Relaxed structures: BiSbO4

In BiSbO4, a fraction x of the Sb atoms was replaced by Ta. Every composition used one cell of 12 atoms with 2 of these sites, and the atoms and the lattice relaxed.

BiTaO4 (Cmmm), relaxed in PBE (VASP):
{"group": "Cmmm", "cell": {"a": 7.257, "b": 7.396, "c": 3.251}, "sites": [["Bi", "2a", 0, 0, 0], ["O", "4h", 0.2299, 0, 0.5], ["O", "4i", 0, 0.3277, 0], ["Ta", "2c", 0, 0.5, 0.5]]}
